Relaxed structures: In2GaBAs4

In In2GaBAs4, one As atom in 16 (site 7 of 8) was replaced by N, Se or Te. All runs used one cell of 32 atoms, in which the atoms and the lattice relaxed.

In2GaBAs4 (Pm), relaxed in r2SCAN:
{"group": "Pm", "cell": {"a": 7.016, "b": 3.989, "c": 13.307, "beta": 98.75}, "sites": [["As", "1a", 0.0127, 0, 0.1978], ["As", "1a", 0.2929, 0, 0.946], ["As", "1a", 0.5602, 0, 0.6516], ["As", "1a", 0.7919, 0, 0.4257], ["As", "1b", 0.0608, 0.5, 0.6698], ["As", "1b", 0.3514, 0.5, 0.4521], ["As", "1b", 0.6054, 0.5, 0.2124], ["As", "1b", 0.8152, 0.5, 0.9363], ["B", "1a", 0.5152, 0, 0.4924], ["B", "1a", 0.7533, 0, 0.264], ["Ga", "1a", 0.9824, 0, 0.008], ["Ga", "1b", 0.001, 0.5, 0.4868], ["In", "1a", 0.2588, 0, 0.7446], ["In", "1b", 0.2486, 0.5, 0.2569], ["In", "1b", 0.5043, 0.5, 0.0163], ["In", "1b", 0.7459, 0.5, 0.7391]]}

In2GaBAs4 (Pm), relaxed in PBEsol:
{"group": "Pm", "cell": {"a": 6.998, "b": 3.963, "c": 13.254, "beta": 98.73}, "sites": [["As", "1a", 0.0113, 0, 0.1989], ["As", "1a", 0.2921, 0, 0.9463], ["As", "1a", 0.5592, 0, 0.65], ["As", "1a", 0.7905, 0, 0.4254], ["As", "1b", 0.0601, 0.5, 0.6689], ["As", "1b", 0.355, 0.5, 0.4533], ["As", "1b", 0.607, 0.5, 0.2135], ["As", "1b", 0.8141, 0.5, 0.9362], ["B", "1a", 0.5159, 0, 0.4906], ["B", "1a", 0.7518, 0, 0.2639], ["Ga", "1a", 0.9818, 0, 0.0091], ["Ga", "1b", 0.0018, 0.5, 0.485], ["In", "1a", 0.26, 0, 0.745], ["In", "1b", 0.249, 0.5, 0.2575], ["In", "1b", 0.5046, 0.5, 0.0173], ["In", "1b", 0.7458, 0.5, 0.7391]]}

In2GaBAs4 (Pm), relaxed in r2SCANh:
{"group": "Pm", "cell": {"a": 6.982, "b": 3.981, "c": 13.274, "beta": 98.7}, "sites": [["As", "1a", 0.0129, 0, 0.1973], ["As", "1a", 0.2937, 0, 0.946], ["As", "1a", 0.5617, 0, 0.652], ["As", "1a", 0.7915, 0, 0.4259], ["As", "1b", 0.0627, 0.5, 0.6707], ["As", "1b", 0.35, 0.5, 0.4515], ["As", "1b", 0.6051, 0.5, 0.2122], ["As", "1b", 0.8151, 0.5, 0.936], ["B", "1a", 0.5151, 0, 0.4931], ["B", "1a", 0.7526, 0, 0.2639], ["Ga", "1a", 0.982, 0, 0.0074], ["Ga", "1b", 0.9998, 0.5, 0.4882], ["In", "1a", 0.2596, 0, 0.7448], ["In", "1b", 0.2479, 0.5, 0.2561], ["In", "1b", 0.5041, 0.5, 0.0161], ["In", "1b", 0.7463, 0.5, 0.7388]]}

In2GaBAs4 (Pm), relaxed in HSE06:
{"group": "Pm", "cell": {"a": 6.999, "b": 3.985, "c": 13.301, "beta": 98.66}, "sites": [["As", "1a", 0.012, 0, 0.1981], ["As", "1a", 0.2945, 0, 0.9459], ["As", "1a", 0.5618, 0, 0.6516], ["As", "1a", 0.79, 0, 0.4256], ["As", "1b", 0.0629, 0.5, 0.6709], ["As", "1b", 0.3514, 0.5, 0.452], ["As", "1b", 0.6049, 0.5, 0.2122], ["As", "1b", 0.8151, 0.5, 0.9357], ["B", "1a", 0.5156, 0, 0.4928], ["B", "1a", 0.7514, 0, 0.2638], ["Ga", "1a", 0.9824, 0, 0.0077], ["Ga", "1b", 0.9993, 0.5, 0.4881], ["In", "1a", 0.26, 0, 0.7446], ["In", "1b", 0.2476, 0.5, 0.2566], ["In", "1b", 0.5047, 0.5, 0.016], ["In", "1b", 0.7462, 0.5, 0.7385]]}

N substituting for As (site 7 of 8) in In2GaBAs4 (Pm), 1 in 16, relaxed in r2SCAN:
32
Lattice="0 -7.8644 0 6.9099 -3.9322 0.0816 -2.15 3.9322 12.9923" pbc="T T T"
Ga 6.728 -7.864 0.108
N 4.791 -7.864 0.701
As 1.167 -5.859 0.834
As 4.782 -3.932 0.757
As 1.167 -2.005 0.834
In 4.652 -7.864 2.948
In 1.185 -5.956 3.401
In 4.536 -3.932 3.383
In 1.185 -1.908 3.401
As 5.734 -9.771 4.295
As 5.734 -5.958 4.295
As 2.431 -7.864 4.503
As 2.234 -3.932 4.56
B 2.242 -3.932 6.627
B 2.303 0 6.608
Ga 5.778 -5.924 6.716
Ga 5.778 -1.941 6.716
As 3.296 -5.906 7.171
As 3.296 -1.958 7.171
As 0.204 -3.932 7.489
As 0.191 0 7.484
B 0.133 -3.932 9.608
In 3.586 -5.908 9.724
In 3.586 -1.956 9.724
B 0.094 0 9.681
As 1.035 -5.857 10.339
As 1.035 -2.007 10.339
As 5.099 -7.864 10.537
As 5.029 -3.932 10.596
In 1.47 -5.692 12.927
Ga -1.973 -3.932 12.941
In 1.47 -2.172 12.927

N substituting for As (site 7 of 8) in In2GaBAs4 (Pm), 1 in 16, relaxed in PBEsol:
32
Lattice="0 -7.8156 0 6.8733 -3.9078 0.0764 -2.1481 3.9078 12.9603" pbc="T T T"
Ga 6.702 -7.816 0.095
N 4.772 -7.816 0.678
As 4.768 -3.908 0.747
As 1.18 -5.815 0.837
As 1.18 -2.001 0.837
In 4.664 -7.816 2.905
In 1.178 -5.959 3.394
In 4.449 -3.908 3.359
In 1.178 -1.856 3.394
As 5.691 -9.727 4.279
As 5.691 -5.904 4.279
As 2.473 -7.816 4.529
As 2.165 -3.908 4.564
B 2.212 -3.908 6.625
B 2.263 0 6.617
Ga 5.727 -5.888 6.703
Ga 5.727 -1.928 6.703
As 3.246 -5.865 7.147
As 3.246 -1.951 7.147
As 0.197 -3.908 7.475
As 0.188 0 7.472
B 0.132 -3.908 9.581
In 3.562 -5.867 9.695
In 3.562 -1.948 9.695
B 0.101 0 9.651
As 1.012 -5.825 10.3
As 1.012 -1.991 10.3
As 5.078 -7.816 10.502
As 5.018 -3.908 10.565
In 1.462 -5.657 12.879
Ga -1.949 -3.908 12.906
In 1.462 -2.158 12.879

N substituting for As (site 7 of 8) in In2GaBAs4 (Pm), 1 in 16, relaxed in r2SCANh:
32
Lattice="0 -7.8361 0 6.8931 -3.9181 0.0841 -2.1399 3.9181 12.9641" pbc="T T T"
Ga 6.704 -7.836 0.109
N 4.771 -7.836 0.708
As 1.158 -5.839 0.833
As 4.767 -3.918 0.763
As 1.158 -1.998 0.833
In 4.641 -7.836 2.95
In 1.186 -5.93 3.393
In 4.535 -3.918 3.383
In 1.186 -1.907 3.393
As 5.726 -9.734 4.289
As 5.726 -5.939 4.289
As 2.424 -7.836 4.486
As 2.239 -3.918 4.546
B 2.245 -3.918 6.611
B 2.305 0 6.589
Ga 5.771 -5.902 6.703
Ga 5.771 -1.934 6.703
As 3.296 -5.883 7.158
As 3.296 -1.953 7.158
As 0.209 -3.918 7.471
As 0.197 0 7.468
B 0.136 -3.918 9.588
In 3.578 -5.888 9.703
In 3.578 -1.948 9.703
B 0.097 0 9.663
As 1.037 -5.835 10.322
As 1.037 -2.001 10.322
As 5.086 -7.836 10.514
As 5.013 -3.918 10.575
In 1.465 -5.674 12.904
Ga -1.969 -3.918 12.908
In 1.465 -2.163 12.904

N substituting for As (site 7 of 8) in In2GaBAs4 (Pm), 1 in 16, relaxed in HSE06:
32
Lattice="0 -7.8443 0 6.9087 -3.9221 0.0867 -2.14 3.9221 12.9912" pbc="T T T"
Ga 6.713 -7.844 0.111
N 4.773 -7.844 0.71
As 1.163 -5.843 0.838
As 4.776 -3.922 0.769
As 1.163 -2.001 0.838
In 4.65 -7.844 2.953
In 1.19 -5.938 3.405
In 4.542 -3.922 3.395
In 1.19 -1.907 3.405
As 5.739 -9.742 4.297
As 5.739 -5.947 4.297
As 2.433 -7.844 4.505
As 2.243 -3.922 4.564
B 2.251 -3.922 6.631
B 2.304 0 6.61
Ga 5.787 -5.909 6.721
Ga 5.787 -1.935 6.721
As 3.297 -5.888 7.171
As 3.297 -1.956 7.171
As 0.221 -3.922 7.492
As 0.209 0 7.488
B 0.147 -3.922 9.608
In 3.592 -5.893 9.721
In 3.592 -1.951 9.721
B 0.109 0 9.682
As 1.043 -5.842 10.341
As 1.043 -2.002 10.341
As 5.11 -7.844 10.529
As 5.037 -3.922 10.591
In 1.471 -5.68 12.931
Ga -1.966 -3.922 12.931
In 1.471 -2.164 12.931

Se substituting for As (site 7 of 8) in In2GaBAs4 (Pm), 1 in 16, relaxed in r2SCAN:
32
Lattice="0 -8.0089 0 7.0322 -4.0044 0.0484 -2.2524 4.0044 13.1817" pbc="T T T"
Se 4.871 -8.009 0.776
As 4.875 -4.004 0.752
As 1.159 -6.02 0.851
As 1.159 -1.988 0.851
In 4.622 -4.004 3.416
In 1.182 -5.979 3.459
In 1.182 -2.03 3.459
In 4.551 -8.009 3.569
As 5.852 -10.018 4.402
As 5.852 -6 4.402
As 2.312 -4.004 4.628
As 2.208 -8.009 4.65
B 2.268 -4.004 6.738
Ga 5.87 -6.001 6.833
Ga 5.87 -2.008 6.833
B 2.251 0 6.751
As 3.326 -6.009 7.244
As 3.326 -2 7.244
As 0.172 -4.004 7.576
As 0.178 0 7.597
B 0.106 -4.004 9.716
B 0.111 0 9.726
In 3.621 -6.01 9.818
In 3.621 -1.999 9.818
As 1.018 -5.99 10.364
As 1.018 -2.019 10.364
As 5.151 -8.009 10.594
As 5.155 -4.004 10.579
In 1.245 -1.949 12.939
In 1.245 1.949 12.939
Ga -2.1 -4.004 13.022
Ga -2.021 0 13.003

Se substituting for As (site 7 of 8) in In2GaBAs4 (Pm), 1 in 16, relaxed in PBEsol:
32
Lattice="0 -7.9534 0 7.0108 -3.9767 0.0508 -2.2408 3.9767 13.1306" pbc="T T T"
As 4.872 -3.977 0.748
Se 4.863 -7.953 0.787
As 1.162 -5.98 0.851
As 1.162 -1.973 0.851
In 1.175 -5.926 3.446
In 4.611 -3.977 3.399
In 1.175 -2.027 3.446
In 4.511 -7.953 3.56
As 5.833 -9.943 4.395
As 5.833 -5.964 4.395
As 2.175 -7.953 4.649
As 2.316 -3.977 4.63
B 2.244 -3.977 6.727
B 2.227 0 6.739
Ga 5.845 -5.96 6.825
Ga 5.845 -1.993 6.825
As 3.291 -5.968 7.201
As 3.291 -1.985 7.201
As 0.187 -3.977 7.55
As 0.191 0 7.574
B 0.123 -3.977 9.674
B 0.126 0 9.691
In 3.624 -5.97 9.769
In 3.624 -1.983 9.769
As 1.024 -5.949 10.315
As 1.024 -2.004 10.315
As 5.163 -7.953 10.54
As 5.16 -3.977 10.528
In 1.251 -1.939 12.888
Ga -2.006 0 12.947
In 1.251 1.939 12.888
Ga -2.079 -3.977 12.96

Se substituting for As (site 7 of 8) in In2GaBAs4 (Pm), 1 in 16, relaxed in HSE06:
32
Lattice="0 -8.0118 0 7.0145 -4.0059 0.0577 -2.2293 4.0059 13.1757" pbc="T T T"
Se 4.843 -8.012 0.786
As 4.848 -4.006 0.759
As 1.146 -6.025 0.856
As 1.146 -1.987 0.856
In 4.614 -4.006 3.421
In 1.195 -5.984 3.463
In 1.195 -2.028 3.463
In 4.569 -8.012 3.586
As 5.851 -10.031 4.41
As 5.851 -5.993 4.41
As 2.311 -4.006 4.633
As 2.222 -8.012 4.651
B 2.27 -4.006 6.741
Ga 5.864 -6.004 6.848
Ga 5.864 -2.008 6.848
B 2.258 0 6.752
As 3.312 -6.011 7.242
As 3.312 -2.001 7.242
As 0.196 -4.006 7.58
As 0.2 0 7.601
B 0.13 -4.006 9.714
B 0.135 0 9.727
In 3.623 -6.013 9.811
In 3.623 -1.999 9.811
As 1.022 -5.992 10.363
As 1.022 -2.019 10.363
As 5.156 -8.012 10.584
As 5.158 -4.006 10.572
In 1.248 -1.951 12.938
In 1.248 1.951 12.938
Ga -2.084 -4.006 13.008
Ga -2.001 0 12.996

Te substituting for As (site 7 of 8) in In2GaBAs4 (Pm), 1 in 16, relaxed in r2SCAN:
32
Lattice="0 -8.0872 0 7.0497 -4.0436 0.064 -2.2288 4.0436 13.1903" pbc="T T T"
As 4.872 -4.044 0.748
As 1.142 -6.086 0.843
As 1.142 -2.001 0.843
Te 4.85 -8.087 0.852
In 4.633 -4.044 3.418
In 1.222 -6.038 3.461
In 1.222 -2.049 3.461
In 4.636 -8.087 3.784
As 5.911 -10.167 4.445
As 5.911 -6.008 4.445
As 2.325 -4.044 4.636
As 2.228 -8.087 4.667
B 2.292 -4.044 6.755
Ga -1.141 -2.006 6.815
B 2.257 0 6.773
Ga -1.141 2.006 6.815
As 3.338 -6.06 7.248
As 3.338 -2.027 7.248
As 0.194 -4.044 7.582
As 0.196 0 7.61
B 0.131 -4.044 9.724
B 0.143 0 9.729
In 3.649 -6.067 9.826
In 3.649 -2.02 9.826
As 1.027 -6.06 10.338
As 1.027 -2.027 10.338
As 5.179 -8.087 10.591
As 5.191 -4.044 10.58
In 1.223 -1.898 12.902
In 1.223 1.898 12.902
Ga -2.088 -4.044 13.004
Ga -1.926 0 12.989

Te substituting for As (site 7 of 8) in In2GaBAs4 (Pm), 1 in 16, relaxed in PBEsol:
32
Lattice="0 -8.0126 0 7.0318 -4.0063 0.0583 -2.2334 4.0063 13.1575" pbc="T T T"
As 4.872 -4.006 0.73
As 1.153 -6.036 0.847
As 1.153 -1.977 0.847
Te 4.86 -8.013 0.866
In 4.604 -4.006 3.384
In 1.203 -5.97 3.452
In 1.203 -2.043 3.452
In 4.585 -8.013 3.781
As 5.883 -10.075 4.433
As 5.883 -5.95 4.433
As 2.322 -4.006 4.644
As 2.184 -8.013 4.674
B 2.259 -4.006 6.747
Ga -1.154 -1.989 6.806
B 2.226 0 6.766
Ga -1.154 1.989 6.806
As 3.301 -6.007 7.214
As 3.301 -2.006 7.214
As 0.198 -4.006 7.562
As 0.196 0 7.597
B 0.135 -4.006 9.687
B 0.144 0 9.703
In 3.644 -6.012 9.789
In 3.644 -2 9.789
As 1.025 -6.001 10.302
As 1.025 -2.012 10.302
As 5.187 -8.013 10.543
As 5.193 -4.006 10.539
In 1.218 -1.893 12.866
In 1.218 1.893 12.866
Ga -2.084 -4.006 12.957
Ga -1.918 0 12.953

Te substituting for As (site 7 of 8) in In2GaBAs4 (Pm), 1 in 16, relaxed in HSE06:
32
Lattice="0 -8.0571 0 7.0499 -4.0285 0.0672 -2.2231 4.0285 13.2094" pbc="T T T"
As 4.869 -4.029 0.756
Te 4.856 -8.057 0.862
As 1.146 -6.067 0.85
As 1.146 -1.99 0.85
In 4.622 -4.029 3.425
In 1.216 -6.014 3.468
In 1.216 -2.043 3.468
In 4.631 -8.057 3.796
As 5.909 -10.131 4.454
As 5.909 -5.983 4.454
As 2.321 -4.029 4.65
As 2.224 -8.057 4.679
B 2.284 -4.029 6.765
Ga -1.14 -2.001 6.827
B 2.254 0 6.783
Ga -1.14 2.001 6.827
As 3.33 -6.038 7.255
As 3.33 -2.019 7.255
As 0.212 -4.029 7.597
As 0.211 0 7.624
B 0.141 -4.029 9.729
B 0.152 0 9.738
In 3.66 -6.047 9.829
In 3.66 -2.01 9.829
As 1.04 -6.037 10.363
As 1.04 -2.02 10.363
As 5.197 -8.057 10.598
As 5.206 -4.029 10.591
In 1.229 -1.896 12.931
In 1.229 1.896 12.931
Ga -2.086 -4.029 13.015
Ga -1.917 0 13.005
